Crystal record: Li2N2C2SO (Pm)

Li2N2C2SO was derived from AgNCO (P21/m) by replacing 50% of the O by S in an ordered pattern, then replacing Ag by Li.

The geometry is from rev-vdW-DF2 (VASP, 520 eV cutoff) under symmetry constraints. Single-point runs followed with the hybrid HSE06+D3(BJ) (VASP).

Computing times, on virtual CPUs of a shared Intel Xeon server
Method | k-points | One run
rev-vdW-DF2 (VASP) | 7×4×4 | 2.7 min on 1 CPU
TASK (VASP) | 7×4×4 | 5.1 min on 1 CPU
r2SCAN+D3(BJ) (VASP) | 7×4×4 | 3.1 min on 2 CPUs
DSH (VASP) | 4×2×2 | 2.6 min on 1 CPU
HSE06+D3(BJ) (VASP) | 5×3×3 | 3.5 min on 6 CPUs
HSE06+BSE (VASP) | 7×4×4 | 22 min on 16 CPUs
One run is the wall time to compute the 8-atom cell from scratch, at fixed geometry with those k-points, plus any analysis of its bands, orbitals and charges, which differs between methods. One run of DSH (VASP) leaves out the run for its permittivity. Semilocal runs correct the energies, forces and stresses of HSE06+D3(BJ) (VASP) for a coarse k-mesh, and a single run's time leaves them out. The time of a method with +BSE in its name includes its semilocal bands and screening, but not the run whose gap it borrows.

An atom moved by 1.5 Å as the cell relaxed, so its bonds may not be those that it was built with. The cell's proportions changed by 43% as it relaxed. The formation energy's elemental references include diamond-cubic C and the S8 molecule. The HSE06+D3(BJ) k-mesh is coarse, which can put its gap about 0.05 eV off.

Property | Method and value
Band gap (eV) | rev-vdW-DF2 gives 4.04, HSE06+D3(BJ) gives 5.32
Formation energy (eV/atom) | rev-vdW-DF2 gives −0.753
Volume per atom (Å³) | rev-vdW-DF2 gives 15.02
Bulk modulus (GPa) | rev-vdW-DF2 gives 22

In rev-vdW-DF2 the gap is indirect; the valence edge is mainly S p and N p; the conduction edge is mainly C p and N p. The hybrid DSH in the program VASP disagrees on the band gap, giving 7.27 eV. Local-orbital LDA+U in the program SIESTA has no result, as it relaxes the parent to another structure. Excitons were added by the Bethe-Salpeter equation (HSE06+BSE, in VASP), on r2SCAN bands moved rigidly to the gap of HSE06+D3(BJ). In tests, such excitons' binding energies lay 10 to 90% above those of published calculations. The ions are held still. In a polar crystal their screening weakens the real binding, at times severalfold if it is well under 1 eV. The equation's k-mesh and limited bands can put its refractive index 5% off, or 10% near the absorption edge. HSE06's gap is often 1 to 3 eV too narrow in a wide-gap crystal, and about 1 eV in a thin film, which puts the excitons too low by as much, and an index up to 15% too high. In HSE06+BSE, the lowest direct exciton's binding energy is 2.60 eV, the lowest bright exciton's energy is 4.44 eV and the mean refractive index at 589 nm is 1.83. The binding energy counts from the smallest direct gap, and that exciton is dark or weak.

At 0 K, rev-vdW-DF2 finds no imaginary vibration at the zone centre, though the machine-learned potential SevenNet-l3i5+D3(BJ) finds a vibration that is very soft or unstable.

The crystal is monoclinic (Pm). Its primitive cell in fractional coordinates:
a, b, c = 4.027, 5.855, 5.31 Å; α, β, γ = 90°, 106.35°, 90°
C 0.204 0.75 0.5108
C 0.8482 0.25 0.4702
N 0.0637 0.75 0.2831
N 0.8639 0.25 0.697
S 0.3772 0.75 0.8287
O 0.8307 0.25 0.2352
Li 0.9061 0.4891 0.9875
Li 0.9061 0.0109 0.9875